Relaxed structures from a DFT study of B on Hf's site in HfSiO4 (I41/amd)

They can include metastable forms and reference structures, such as a clean host or a free molecule. Learned potentials proposed many of the starting structures, and made any amorphous part.

A periodic cell (BHf15O64Si16, charge -1), relaxed in r2SCAN:
96
Lattice="6.5812 -6.5812 5.9708 6.5812 6.5812 5.9708 -6.5812 -6.5812 5.9708" pbc="T T T"
O -1.242 -1.579 2.659
O 1.199 -1.589 2.674
Si -0.032 -1.61 3.739
Hf 3.326 1.638 3.739
O 3.244 -2.864 4.131
O 3.289 -0.433 4.124
O -0.076 -2.838 4.802
O -0.077 -0.385 4.797
Hf -0.006 -4.937 5.23
Si 3.246 -1.643 5.234
O -4.526 -4.898 5.635
O -2.086 -4.935 5.641
O 2.094 -4.946 5.641
O 2.06 1.634 5.639
O 4.485 1.651 5.631
O 4.541 -4.899 5.654
O 1.948 -1.618 6.213
O 4.393 -1.676 6.334
Si -3.295 -4.938 6.72
Si 3.307 -4.93 6.724
Hf -0.023 -1.648 6.72
Si 3.282 1.641 6.714
Hf 6.591 4.922 6.745
O 6.805 -3.586 7.045
O 6.586 -6.053 7.094
O -0.017 -3.732 7.101
O 6.607 0.536 7.086
O -0.005 -6.167 7.17
O 6.567 2.963 7.228
O -3.293 -6.159 7.786
O 3.312 -6.154 7.798
O -3.312 -3.721 7.801
O 3.272 -3.727 7.802
O 3.26 0.447 7.813
O 3.291 2.867 7.782
Hf -3.296 -8.234 8.228
Hf 3.283 -8.226 8.198
Si 0 -4.922 8.222
Si 6.636 -4.835 8.172
Hf 3.409 -1.647 8.151
Si 6.579 1.657 8.207
O 1.215 -8.291 8.604
O -1.208 -1.684 8.635
O 1.23 -1.679 8.599
O -1.22 -8.344 8.663
O 5.26 -1.638 8.843
O 7.932 -1.637 8.823
O 5.387 -4.799 9.203
O -1.239 -4.875 9.259
O 1.242 -4.867 9.254
O 7.82 -4.888 9.267
O 5.364 1.638 9.308
O 7.787 1.666 9.319
Si 0.015 -8.167 9.697
Hf 3.264 -4.893 9.697
Si 0.034 -1.73 9.687
Si 6.595 -1.616 9.694
Hf 3.312 1.611 9.688
Hf 9.835 1.662 9.697
O 3.288 -9.462 10.098
O 3.195 -7.017 10.148
O 3.247 -2.874 10.155
O 9.939 -2.863 10.156
O 3.226 -0.397 10.169
O 9.963 -0.402 10.155
O 0.026 -6.868 10.56
O 0.166 -9.419 10.846
O 0.015 -2.888 10.82
O 6.606 -2.839 10.816
O 0.014 -0.482 10.76
O 6.599 -0.411 10.827
Hf -0.024 -11.68 11.108
Si 3.239 -8.263 11.176
Hf 6.58 -4.897 11.179
Si 3.283 -1.642 11.2
Si 9.902 -1.634 11.213
Hf 0.003 -5.016 11.274
O 4.515 -4.95 11.594
O 2.092 -4.919 11.6
B 0.772 -9.26 12.114
O 1.916 -8.5 12.217
O 4.38 -8.209 12.308
O 2.076 -1.636 12.306
O 4.501 -1.644 12.289
O 8.675 -1.632 12.276
O 11.107 -1.623 12.298
Si 3.295 -4.954 12.679
Hf 6.58 -1.649 12.669
O 6.547 -6.16 13.1
O 6.582 -3.731 13.09
O 3.265 -6.173 13.76
O 3.298 -3.739 13.766
Si 6.573 -4.944 14.16
Hf 3.264 -8.236 14.267
O 7.779 -4.951 15.254
O 5.366 -4.93 15.261

A periodic cell (BHf15O64Si16, charge +1), relaxed in r2SCAN:
96
Lattice="6.5812 -6.5812 5.9708 6.5812 6.5812 5.9708 -6.5812 -6.5812 5.9708" pbc="T T T"
O -1.18 -1.758 2.651
O 1.267 -1.727 2.713
Si 0.013 -1.689 3.744
Hf 3.28 1.645 3.736
O 3.437 -2.837 4.226
O 3.313 -0.413 4.178
O -0.037 -0.473 4.828
O -0.021 -2.872 4.865
Hf -0.002 -4.961 5.229
Si 3.373 -1.599 5.269
O -4.48 -4.958 5.633
O 4.499 -4.963 5.621
O 2.07 -4.871 5.623
O 2.089 1.643 5.65
O 4.538 1.603 5.634
O -2.062 -4.927 5.66
O 2.146 -1.655 6.344
O 4.655 -1.404 6.351
Si -3.286 -4.93 6.734
Si 3.295 -4.904 6.696
Hf -0.005 -1.652 6.693
Si 3.313 1.63 6.718
Hf 6.621 4.914 6.754
O 0.061 -6.15 7.1
O 6.585 -3.846 7.086
O 6.616 2.739 7.089
O 6.615 -6.282 7.229
O -0.031 -3.709 7.158
O 6.309 0.286 7.161
B 5.538 -0.86 7.278
O -3.286 -6.156 7.813
O 3.277 -6.128 7.755
O -3.303 -3.725 7.83
O 3.339 -3.676 7.782
O 3.345 0.394 7.799
O 3.327 2.842 7.792
Hf 3.336 -8.231 8.149
Si 0.029 -4.955 8.198
Si 6.604 -4.975 8.204
Si 6.543 1.596 8.229
Hf -3.24 -8.222 8.252
Hf 3.154 -1.661 8.313
O 1.272 -8.298 8.514
O 5.405 -1.477 8.538
O -1.196 -1.633 8.586
O 1.183 -1.646 8.632
O -1.149 -8.078 8.679
O 7.95 -1.656 8.715
O -1.158 -5.052 9.319
O 5.382 -4.96 9.301
O 7.803 -4.969 9.328
O 1.25 -4.888 9.272
O 5.345 1.642 9.308
O 7.785 1.575 9.26
Si 0.116 -8.389 9.648
Hf 3.343 -4.93 9.679
Si -0.031 -1.622 9.721
Si 6.681 -1.644 9.657
Hf 9.911 1.644 9.706
Hf 3.253 1.662 9.722
O 3.388 -6.982 9.984
O 3.184 -9.421 10.091
O 10 -2.881 10.148
O 3.319 -2.845 10.129
O 3.288 -0.445 10.139
O 9.96 -0.426 10.147
O -0.025 -9.659 10.529
O 6.521 -2.864 10.72
O 0.589 -7.146 10.755
O -0.009 -2.879 10.761
O 0.004 -0.454 10.827
O 6.582 -0.444 10.757
Si 3.108 -8.134 11.065
Hf 0.034 -4.875 11.14
Hf 6.577 -4.943 11.185
Si 9.933 -1.652 11.205
Si 3.317 -1.644 11.242
Hf 0.001 -11.487 11.27
O 2.066 -4.944 11.617
O 4.494 -4.944 11.613
O 1.555 -7.785 11.697
O 8.679 -1.664 12.218
O 4.114 -8.221 12.317
O 2.097 -1.685 12.306
O 11.128 -1.665 12.3
O 4.532 -1.639 12.316
Si 3.286 -4.939 12.707
Hf 6.612 -1.655 12.658
O 6.584 -6.182 13.062
O 6.564 -3.736 13.098
O 3.23 -6.16 13.777
O 3.315 -3.717 13.796
Si 6.58 -4.975 14.175
Hf 3.311 -8.22 14.287
O 5.34 -5.056 15.206
O 7.833 -5.043 15.199

A periodic cell (BHf15O64Si16, charge +3), relaxed in r2SCAN:
96
Lattice="6.5812 -6.5812 5.9708 6.5812 6.5812 5.9708 -6.5812 -6.5812 5.9708" pbc="T T T"
O 1.179 -1.667 2.633
O -1.228 -1.64 2.658
Si -0.016 -1.599 3.739
Hf 3.277 1.668 3.734
O 3.317 -2.839 4.115
O 3.269 -0.393 4.09
O 0.007 -2.879 4.75
O 0.003 -0.411 4.825
Si 3.263 -1.599 5.137
Hf 0.021 -4.969 5.304
O -4.5 -4.908 5.635
O 2.107 -4.933 5.648
O 2.102 1.665 5.642
O -2.056 -4.921 5.65
O 4.547 -4.883 5.661
O 4.559 1.633 5.659
O 4.551 -1.516 6.238
O 5.901 -0.937 6.176
O 2.15 -1.656 6.295
Si -3.28 -4.919 6.717
Si 3.321 -4.912 6.738
Hf 0.032 -1.617 6.698
Si 3.316 1.66 6.729
Hf 6.569 5.084 6.712
O -0.009 -6.133 7.121
O 6.569 -6.025 7.129
O 0.031 -3.693 7.124
O 6.553 2.836 7.061
O 6.866 -3.565 7.182
B 7.633 -2.418 7.278
O -3.296 -6.129 7.794
O 3.318 -6.128 7.838
O -3.317 -3.693 7.814
O 3.309 -3.688 7.806
O 3.319 0.443 7.806
O 3.305 2.883 7.805
Hf -3.295 -8.216 8.157
Hf 3.251 -8.213 8.242
Si 0.004 -4.915 8.189
Si 6.619 -4.86 8.245
Hf 3.31 -1.62 8.27
O 7.764 -1.777 8.536
Si 6.582 2.195 8.485
O -1.246 -8.199 8.579
O -1.156 -1.597 8.618
O 1.232 -1.592 8.59
O 1.181 -8.111 8.667
O 5.239 -1.615 8.771
O 1.193 -4.952 9.304
O -1.215 -4.873 9.269
O 7.809 -4.911 9.328
O 5.376 -4.836 9.277
O 5.35 1.685 9.3
O 7.834 1.7 9.282
Si -0.063 -8.335 9.668
Hf 3.302 -4.934 9.713
Si 0.059 -1.561 9.691
Si 6.515 -1.638 9.688
Hf 3.244 1.633 9.709
Hf 9.927 1.666 9.718
O 3.25 -9.455 10.127
O 9.913 -2.832 10.138
O 3.222 -0.417 10.139
O 9.867 -0.42 10.131
O 3.189 -7.024 10.208
O 3.18 -2.884 10.152
O -0.02 -9.577 10.61
O 6.683 -0.408 10.739
O -0.325 -7.03 10.831
O 0.016 -2.779 10.767
O 6.616 -2.835 10.79
O 0.022 -0.385 10.797
Hf 0.024 -11.486 11.136
Hf -0.022 -4.738 11.071
Si 3.234 -8.281 11.236
Hf 6.58 -4.896 11.219
Si 3.257 -1.645 11.197
Si 9.874 -1.624 11.235
O 4.449 -4.939 11.595
O 1.952 -5.018 11.679
O 4.502 -1.634 12.241
O 4.457 -8.24 12.308
O 2.051 -1.626 12.295
O 8.664 -1.633 12.318
O 11.105 -1.605 12.291
O 1.966 -8.436 12.352
Si 3.236 -4.96 12.691
Hf 6.58 -1.634 12.671
O 6.576 -6.14 13.063
O 6.579 -3.701 13.114
O 3.248 -6.185 13.77
O 3.272 -3.732 13.758
Si 6.578 -4.944 14.162
Hf 3.453 -8.19 14.27
O 5.355 -5.008 15.228
O 7.799 -4.988 15.228

A periodic cell (BHf15O64Si16, atomic moments summing to 0.9 μB), relaxed in r2SCAN:
96
Lattice="6.5812 -6.5812 5.9708 6.5812 6.5812 5.9708 -6.5812 -6.5812 5.9708" pbc="T T T"
O -1.237 -1.59 2.654
O 1.203 -1.599 2.669
Si -0.026 -1.617 3.735
Hf 3.32 1.637 3.735
O 3.25 -2.862 4.141
O 3.296 -0.432 4.136
O -0.066 -2.844 4.801
O -0.067 -0.394 4.799
Hf -0.005 -4.934 5.242
Si 3.256 -1.643 5.239
O -4.524 -4.906 5.633
O -2.085 -4.939 5.637
O 2.092 -4.95 5.639
O 2.063 1.638 5.633
O 4.497 1.652 5.643
O 4.539 -4.899 5.652
O 1.969 -1.622 6.239
O 4.41 -1.668 6.348
Si -3.293 -4.942 6.719
Si 3.305 -4.93 6.721
Hf -0.03 -1.647 6.71
Si 3.279 1.645 6.714
Hf 6.589 4.929 6.741
O 6.808 -3.587 7.05
O 6.586 -6.057 7.093
O -0.016 -3.725 7.102
O 6.607 0.507 7.104
O -0.004 -6.163 7.174
O 6.57 2.939 7.203
O -3.29 -6.161 7.792
O 3.312 -6.15 7.803
O -3.308 -3.724 7.8
O 3.271 -3.72 7.796
O 3.259 0.443 7.807
O 3.288 2.866 7.786
Hf -3.289 -8.236 8.227
Hf 3.28 -8.229 8.199
Si 0.002 -4.916 8.22
Si 6.638 -4.84 8.172
Hf 3.336 -1.643 8.152
Si 6.577 1.669 8.218
O 1.217 -8.285 8.609
O -1.213 -1.68 8.628
O 1.219 -1.675 8.601
O -1.217 -8.339 8.67
O 5.267 -1.651 8.832
O 7.915 -1.639 8.815
O 5.387 -4.804 9.203
O -1.234 -4.863 9.266
O 1.243 -4.853 9.259
O 7.819 -4.892 9.271
O 5.359 1.634 9.299
O 7.79 1.663 9.312
Si 0.019 -8.161 9.705
Hf 3.275 -4.911 9.691
Si 0.021 -1.72 9.688
Si 6.601 -1.616 9.716
Hf 3.3 1.619 9.691
Hf 9.844 1.661 9.699
O 3.288 -9.46 10.099
O 3.274 -2.865 10.14
O 9.923 -2.862 10.148
O 3.237 -0.408 10.149
O 9.953 -0.406 10.145
O 3.196 -7.015 10.152
O 0.027 -6.857 10.567
O 0.009 -2.881 10.814
O 6.594 -2.841 10.814
O 0.007 -0.478 10.761
O 6.59 -0.408 10.828
O 0.17 -9.412 10.852
Hf -0.024 -11.672 11.108
Si 3.238 -8.263 11.177
Hf -0.004 -4.987 11.231
Hf 6.581 -4.909 11.181
Si 3.288 -1.637 11.205
Si 9.895 -1.632 11.21
O 4.507 -4.95 11.588
O 2.075 -4.915 11.613
B 0.777 -9.261 12.12
O 1.921 -8.498 12.228
O 4.384 -8.211 12.307
O 2.075 -1.641 12.296
O 4.507 -1.642 12.288
O 8.669 -1.631 12.273
O 11.102 -1.628 12.294
Si 3.295 -4.951 12.682
Hf 6.582 -1.648 12.691
O 6.549 -6.161 13.097
O 6.581 -3.732 13.085
O 3.26 -6.177 13.754
O 3.3 -3.738 13.769
Si 6.572 -4.942 14.158
Hf 3.282 -8.238 14.256
O 7.778 -4.954 15.253
O 5.366 -4.932 15.26

A periodic cell (BHf15O64Si16, charge +2, atomic moments summing to 0.9 μB), relaxed in r2SCAN:
96
Lattice="6.5812 -6.5812 5.9708 6.5812 6.5812 5.9708 -6.5812 -6.5812 5.9708" pbc="T T T"
O -1.254 -1.443 2.59
O 1.196 -1.436 2.594
Si -0.031 -1.543 3.637
Hf 3.287 1.624 3.747
O -0.032 -3.129 4.105
O 3.228 -2.851 4.093
O 3.288 -0.423 4.14
O -0.102 -0.542 4.88
Si 3.214 -1.655 5.213
Hf 0.01 -5.097 5.284
O -4.496 -4.906 5.644
O 2.073 -4.947 5.646
O -2.05 -4.936 5.654
O 4.513 -4.89 5.659
O 2.079 1.651 5.65
O 4.534 1.663 5.653
O 6.442 -0.319 6.074
O 1.887 -1.728 6.15
O 4.349 -1.64 6.34
Si -3.278 -4.928 6.724
Si 3.292 -4.926 6.737
Si 3.301 1.65 6.732
Hf 6.581 5.098 6.701
Hf 0.009 -1.564 6.811
O -0.019 -3.686 7.029
O 6.549 -5.983 7.085
O -0.005 -6.133 7.16
O 6.869 -3.556 7.212
O 6.553 2.926 7.211
B 7.645 -2.422 7.293
O -3.259 -6.134 7.808
O 3.271 -6.145 7.83
O -3.324 -3.708 7.826
O 3.257 -3.725 7.824
O 3.232 0.433 7.797
O 3.331 2.877 7.804
Hf -3.297 -8.214 8.196
Hf 3.261 -8.217 8.227
Si -0.011 -4.858 8.181
Si 6.61 -4.869 8.246
Hf 3.379 -1.645 8.171
O 7.774 -1.774 8.547
O -1.235 -8.195 8.624
O 1.192 -8.194 8.648
O 1.244 -1.601 8.602
O -1.157 -1.612 8.681
Si 6.563 2.342 8.701
O 5.241 -1.658 8.827
O 7.826 1.514 9.247
O 7.794 -4.978 9.335
O 5.368 -4.863 9.28
O -1.22 -4.805 9.274
O 1.185 -4.844 9.288
O 5.335 1.476 9.264
Si -0.035 -8.333 9.687
Hf 3.268 -4.923 9.712
Si 6.53 -1.686 9.704
Si 0.09 -1.566 9.727
Hf 3.274 1.596 9.703
Hf 9.87 1.666 9.711
O 3.313 -9.463 10.124
O 9.879 -2.851 10.134
O 3.234 -0.424 10.146
O 9.858 -0.435 10.127
O 3.158 -7.032 10.23
O 3.211 -2.901 10.165
O -0.016 -9.505 10.707
O -0.045 -6.873 10.665
O 6.647 -2.89 10.793
O 0.044 -2.759 10.825
O 6.696 -0.49 10.801
O 0.045 -0.359 10.792
Hf -0.021 -4.734 11.147
Hf 0.005 -11.45 11.151
Si 3.252 -8.298 11.242
Hf 6.566 -4.928 11.22
Si 3.282 -1.655 11.194
Si 9.868 -1.642 11.225
O 4.463 -4.952 11.602
O 1.979 -4.974 11.665
O 4.473 -8.279 12.322
O 8.666 -1.651 12.318
O 2.078 -1.625 12.297
O 4.523 -1.646 12.256
O 11.103 -1.615 12.264
O 1.999 -8.473 12.372
Si 3.246 -4.963 12.694
Hf 6.584 -1.656 12.699
O 6.56 -6.118 13.103
O 6.559 -3.702 13.11
O 3.288 -6.207 13.748
O 3.261 -3.737 13.762
Si 6.567 -4.911 14.19
Hf 3.445 -8.205 14.283
O 7.789 -4.928 15.248
O 5.344 -4.961 15.251

A periodic cell (BHf15O64Si16, charge +2, atomic moments summing to 0.9 μB), relaxed in r2SCAN:
96
Lattice="6.5812 -6.5812 5.9708 6.5812 6.5812 5.9708 -6.5812 -6.5812 5.9708" pbc="T T T"
O -1.24 -1.424 2.579
O 1.208 -1.42 2.589
Si -0.019 -1.524 3.629
Hf 3.291 1.63 3.734
O -0.023 -3.111 4.101
O 3.212 -2.856 4.082
O 3.289 -0.42 4.155
O -0.055 -0.533 4.88
Si 3.205 -1.664 5.192
Hf 0.009 -5.084 5.28
O -4.488 -4.899 5.639
O -2.047 -4.937 5.648
O 2.067 -4.937 5.644
O 4.504 -4.892 5.644
O 2.109 1.652 5.635
O 4.586 1.601 5.691
O 1.943 -1.716 6.213
O 4.343 -1.75 6.352
O 6.391 -0.973 6.388
Si -3.273 -4.926 6.721
Si 3.289 -4.924 6.728
Si 3.322 1.632 6.733
Hf 6.579 5.13 6.706
Hf -0.014 -1.547 6.824
O 0.001 -6.128 7.145
O 6.57 -5.937 7.092
O -0.01 -3.68 7.066
O 6.807 -3.466 7.136
B 7.374 -2.118 7.054
O 6.563 2.942 7.206
O -3.264 -6.139 7.805
O 3.286 -6.141 7.82
O -3.267 -3.724 7.831
O 3.236 -3.728 7.827
O 3.243 0.41 7.793
O 3.334 2.867 7.794
Hf -3.284 -8.214 8.193
Hf 3.267 -8.215 8.216
Si 0 -4.878 8.19
Si 6.627 -4.753 8.2
Hf 3.319 -1.65 8.238
O 7.691 -1.66 8.457
O 1.203 -1.591 8.62
O -1.222 -8.111 8.67
O 1.204 -8.121 8.671
O -1.204 -1.595 8.669
Si 6.569 2.358 8.698
O 5.191 -1.661 8.847
O 7.831 1.528 9.24
O -1.192 -4.88 9.311
O 1.187 -4.911 9.316
O 7.806 -4.907 9.305
O 5.39 -4.81 9.261
O 5.337 1.495 9.257
Si -0.009 -8.288 9.727
Hf 3.3 -4.932 9.702
Si 0.029 -1.563 9.725
Si 6.523 -1.649 9.672
Hf 3.276 1.604 9.703
Hf 9.878 1.641 9.698
O 3.323 -9.451 10.098
O 9.867 -2.86 10.128
O 9.813 -0.447 10.112
O 3.222 -7.018 10.199
O 3.18 -2.902 10.17
O 3.221 -0.424 10.159
O -0.018 -9.573 10.603
O 6.67 -2.856 10.772
O 0.017 -2.777 10.805
O 6.672 -0.47 10.798
O 0.019 -0.368 10.805
O 0.08 -7.082 11.019
Hf 0.01 -11.458 11.152
Si 3.275 -8.283 11.217
Hf 6.587 -4.892 11.196
Hf 0.005 -4.731 11.158
Si 3.274 -1.658 11.205
Si 9.857 -1.645 11.216
O 4.477 -4.935 11.587
O 1.982 -4.983 11.686
O 2.061 -8.456 12.347
O 4.499 -8.279 12.296
O 4.521 -1.654 12.264
O 8.663 -1.651 12.321
O 2.069 -1.628 12.301
O 11.1 -1.613 12.251
Si 3.266 -4.961 12.692
Hf 6.589 -1.639 12.703
O 6.573 -6.101 13.08
O 6.571 -3.681 13.118
O 3.306 -6.205 13.739
O 3.286 -3.733 13.759
Hf 3.354 -8.232 14.239
Si 6.573 -4.907 14.186
O 5.344 -4.992 15.235
O 7.802 -4.963 15.236

A periodic cell (BHf41O168Si42, charge -1), relaxed in r2SCAN:
252
Lattice="-13.1625 0 5.9708 -6.5812 -13.1625 0 3.2906 3.2906 14.927" pbc="T T T"
O -4.655 -8.513 0.284
Si -3.296 -4.944 0.76
O -6.569 -12.647 1.126
O -6.34 -10.183 1.068
O -9.845 -12.737 1.811
O -3.336 -6.173 1.828
O -3.282 -3.724 1.841
Si -6.513 -11.424 2.203
Si -6.584 -4.92 2.238
Hf -3.297 -1.64 2.247
O -1.207 -1.625 2.643
O -5.354 -1.61 2.671
O -5.237 -8.244 2.85
O -7.906 -8.244 2.872
O -7.764 -11.385 3.231
O -11.945 -11.525 3.327
O -7.798 -4.928 3.344
O -5.371 -4.914 3.349
Hf -9.865 -11.486 3.712
Si -6.573 -8.208 3.723
Hf -9.872 -4.959 3.736
Hf -3.312 -4.93 3.747
Si -6.58 -1.635 3.738
O -3.283 -2.85 4.15
O -3.269 -0.415 4.143
O -9.939 -9.471 4.184
O -9.933 -6.983 4.19
O -3.221 -6.996 4.188
O -9.876 -2.867 4.15
O -13.187 -9.447 4.821
O -13.184 -7.03 4.826
O -6.581 -2.847 4.822
O -6.582 -0.423 4.826
O -0.007 -0.393 4.795
O -6.556 -9.426 4.854
O -6.566 -7 4.851
Hf -13.147 -11.521 5.232
Hf -6.57 -11.471 5.222
Si -9.901 -8.228 5.221
Hf -13.171 -4.962 5.224
Hf -6.59 -4.942 5.225
Si -9.877 -1.657 5.231
Si -3.283 -1.63 5.227
O -17.668 -11.509 5.627
O -15.235 -11.526 5.632
O -11.086 -11.532 5.645
O -8.642 -11.516 5.612
O -11.107 -4.926 5.658
O -8.661 -4.93 5.656
O -4.505 -4.926 5.651
O -2.073 -4.914 5.655
O -15.35 -8.22 6.334
O -11.114 -8.23 6.322
O -8.678 -8.225 6.307
O -4.491 -8.225 6.317
O -11.099 -1.648 6.308
O -8.662 -1.65 6.312
O -4.501 -1.636 6.307
O -2.069 -1.64 6.31
Si -16.442 -11.526 6.718
Si -9.855 -11.52 6.704
Hf -13.19 -8.231 6.722
Hf -6.59 -8.216 6.7
Si -9.882 -4.936 6.724
Si -3.291 -4.926 6.731
Hf -13.162 -1.672 6.746
Hf -6.577 -1.65 6.717
O -13.171 -10.302 7.134
O -6.581 -10.3 7.138
O -13.178 -6.158 7.138
O -13.171 -3.718 7.146
O -6.576 -3.715 7.147
O -6.579 0.427 7.137
O 0.002 0.434 7.132
O -6.578 -6.149 7.154
O -16.444 -10.314 7.807
O -9.859 -10.308 7.79
O -9.881 -6.151 7.806
O -3.291 -6.148 7.806
O -9.88 -3.719 7.806
O -3.296 -3.714 7.816
O -9.87 0.419 7.791
O -3.27 0.428 7.788
Si -13.155 -11.519 8.214
Hf -9.879 -8.232 8.199
Hf -3.292 -8.232 8.204
Si -13.176 -4.942 8.218
Si -6.58 -4.932 8.227
Hf -9.865 -1.651 8.217
Hf -3.289 -1.642 8.224
Si 0.002 1.645 8.214
Hf -16.49 -8.231 8.298
O -14.376 -8.23 8.623
O -11.952 -8.231 8.627
O -7.806 -8.23 8.622
O -5.364 -8.231 8.625
O -1.217 -1.653 8.633
O -11.951 -1.623 8.619
O -7.797 -1.65 8.625
O -5.364 -1.644 8.625
O -18.492 -11.47 9.27
O -14.369 -11.522 9.294
O -11.938 -11.515 9.289
O -14.39 -4.937 9.297
O -11.956 -4.937 9.29
O -7.802 -4.933 9.3
O -5.364 -4.934 9.313
O -1.212 1.643 9.296
O 1.219 1.647 9.293
Hf -16.426 -11.518 9.712
Si -13.166 -8.229 9.708
Si -6.586 -8.232 9.695
Hf -9.877 -4.94 9.709
Hf -3.292 -4.943 9.716
Si 0.001 -1.651 9.713
Si -13.163 -1.62 9.708
Si -6.58 -1.647 9.707
Hf -3.285 1.638 9.701
O -9.874 -9.45 10.113
O -9.878 -7.016 10.116
O -3.287 -7.029 10.101
O -9.88 -2.859 10.117
O -9.868 -0.429 10.113
O -3.294 -0.434 10.097
O -16.371 -9.455 10.159
O -3.298 -2.873 10.152
O -13.164 -9.446 10.788
O -6.581 -9.445 10.782
O -13.167 -7.011 10.787
O -6.587 -7.018 10.78
O -6.577 -2.867 10.779
O -13.164 -2.842 10.78
O -6.596 -0.424 10.775
O 0.017 -0.426 10.78
Si -16.431 -8.225 11.22
Si -9.88 -8.234 11.19
Si -3.287 -8.24 11.174
Hf -13.171 -4.931 11.193
Hf -6.587 -4.936 11.221
Si -9.872 -1.644 11.198
Si -3.294 -1.63 11.216
Hf -6.572 1.637 11.207
Hf -0.001 1.638 11.198
O -17.662 -11.521 11.605
O -15.229 -11.535 11.617
O -2.071 -5.004 11.592
O -11.101 -4.939 11.598
O -8.671 -4.941 11.611
O -4.499 1.633 11.61
O -2.07 1.638 11.614
O 2.076 1.626 11.607
O -4.501 -5.05 11.654
O -4.538 -1.582 12.247
O -2.045 -1.565 12.24
O -15.225 -8.225 12.308
O -11.092 -8.236 12.272
O -8.66 -8.231 12.268
O -4.493 -8.227 12.277
O -8.659 -1.65 12.277
O -11.097 -1.631 12.267
Hf -13.157 -8.23 12.693
Hf -6.605 -8.212 12.674
Si -9.892 -4.942 12.69
Si -3.267 -4.867 12.693
Hf -6.566 -1.651 12.696
Hf -13.162 -1.634 12.694
Hf -0.029 -1.637 12.707
Si -9.868 1.635 12.69
Si -3.287 1.627 12.701
O -13.158 -10.301 13.105
O -6.559 -10.289 13.107
O -13.165 -6.152 13.101
O -6.613 -6.157 13.088
O -13.162 -3.715 13.098
O -6.584 -3.731 13.084
O -6.59 0.434 13.101
O 0.019 0.442 13.102
O -3.254 -3.568 13.556
O -16.452 -10.31 13.767
O -9.867 -10.293 13.755
O -9.91 -6.168 13.754
O -3.113 -6.125 13.837
O -9.922 -3.716 13.752
O -9.878 0.422 13.772
O -3.288 0.435 13.799
Hf -3.306 -8.378 14.103
Hf -9.872 -8.229 14.182
Si -13.166 -4.933 14.176
Si -6.607 -4.94 14.197
Hf -9.876 -1.661 14.182
Si -6.582 1.644 14.184
Si 0.012 1.654 14.184
Hf -3.3 -1.703 14.267
O -14.378 -8.238 14.604
O -11.945 -8.236 14.594
O -7.777 -8.232 14.577
O -5.328 -8.198 14.601
O -7.819 -1.653 14.604
O -11.954 -1.647 14.593
O -5.397 -1.621 14.585
O -1.195 -1.6 14.586
B -2.515 -5.971 15.104
O -7.901 -4.92 15.18
O -5.46 -4.977 15.297
O -14.385 -4.935 15.254
O -11.962 -4.94 15.267
O -7.801 1.644 15.262
O 1.234 1.65 15.261
O -5.371 1.656 15.269
O -1.198 1.657 15.269
Si -13.159 -8.238 15.674
Si -6.568 -8.222 15.667
Hf -9.869 -4.936 15.688
Si -6.594 -1.646 15.678
Hf -9.87 1.626 15.665
Hf -3.288 1.648 15.667
O -3.269 -2.754 16.044
O -16.46 -9.464 16.085
O -9.858 -9.435 16.081
O -9.877 -7.015 16.085
O -9.898 -2.862 16.086
O -9.883 -0.434 16.096
O -3.3 -0.328 16.174
O -13.161 -9.451 16.76
O -13.16 -7.023 16.752
O -6.62 -7.028 16.759
O -13.166 -2.868 16.766
O -6.606 -2.842 16.773
O -6.589 -0.422 16.752
Hf -6.467 -4.929 17.112
Si -9.862 -8.227 17.165
Hf -13.163 -4.941 17.15
Si -9.889 -1.656 17.174
Hf -6.57 1.627 17.171
O -11.111 -4.936 17.604
O -8.66 -4.94 17.568
O -8.651 1.62 17.581
O -4.515 1.684 17.6
O -15.243 -8.261 18.241
O -11.081 -8.235 18.245
O -11.104 -1.66 18.256
O -8.674 -1.648 18.256
Hf -13.137 -8.253 18.645
Si -9.87 1.581 18.646
Si -9.863 -4.946 18.652
O -13.168 -6.184 19.057
O -13.261 -3.739 19.111
O -6.598 2.858 19.087
O -9.871 2.806 19.73
O -9.876 0.401 19.753
Si -13.208 -4.985 20.137
O -11.941 -1.665 20.587
